Relaxed structures: NbWS4

One point defect at a time was put into NbWS4: S vacancy (next to 3 Nb); W-on-Nb antisite; W vacancy. The perfect cell has 24 atoms. Its lattice was held, and the atoms relaxed.

A neutral W vacancy in NbWS4 (P-6m2), 24-atom cell, relaxed in PBE+D3(BJ) (GPAW):
{"group": "P-6m2", "cell": {"a": 6.448, "c": 11.987}, "sites": [["Nb", "1c", "1/3", "2/3", 0], ["Nb", "3j", 0.3351, 0.1676, 0], ["S", "2g", 0, 0, 0.1322], ["S", "2h", "1/3", "2/3", 0.3745], ["S", "6n", 0.0006, 0.5003, 0.1331], ["S", "6n", 0.3413, 0.1707, 0.3705], ["W", "3k", 0.5074, 0.0149, 0.5]]}
